Relaxed structures: GdAlO3

The amount of Dy in GdAlO3 was varied, by putting it in place of one Gd atom in cells of 40 and 20 atoms. In each cell the atoms and the lattice relaxed.

Dy substituting for Gd in GdAlO3 (Pnma), 25% Dy, spin-polarized, relaxed in PBEsol:
20
Lattice="-0.0036 0 5.2167 5.3122 0 -0.0036 0 7.4146 0" pbc="T T T"
Gd 2.893 1.854 0.05
O 0.084 5.561 0.405
O 1.532 0.306 1.105
O 1.532 3.401 1.105
O 4.2 0.327 1.512
O 4.2 3.38 1.512
O 2.753 5.561 2.199
Dy 0.247 1.854 2.547
Al 2.655 0.005 2.608
Al 2.655 3.702 2.608
Gd 5.074 5.561 2.66
O 2.543 1.854 3.012
O 1.119 4.012 3.711
O 1.119 7.11 3.711
O 3.772 4.012 4.115
O 3.772 7.11 4.115
O 5.219 1.854 4.786
Al -0.004 0.006 5.215
Al -0.004 3.702 5.215
Gd 2.409 5.561 5.159

Dy substituting for Gd in GdAlO3 (Pnma), 25% Dy, spin-polarized, relaxed in r2SCAN:
20
Lattice="-0.0035 0 5.2324 5.3085 0 -0.0036 0 7.4342 0" pbc="T T T"
Al 0 0.004 0
Gd 2.87 1.859 0.046
Al 0 3.713 0
O 0.078 5.576 0.388
O 1.516 0.3 1.121
O 1.516 3.417 1.121
O 4.185 0.312 1.503
O 4.185 3.405 1.503
O 2.739 5.576 2.222
Al 2.652 0.008 2.615
Dy 0.221 1.859 2.574
Al 2.652 3.709 2.615
Gd 5.089 5.576 2.661
O 2.56 1.859 3.005
O 1.13 4.007 3.733
O 1.13 7.144 3.733
O 3.782 4.01 4.115
O 3.782 7.141 4.115
O 5.226 1.859 4.81
Gd 2.43 5.576 5.179
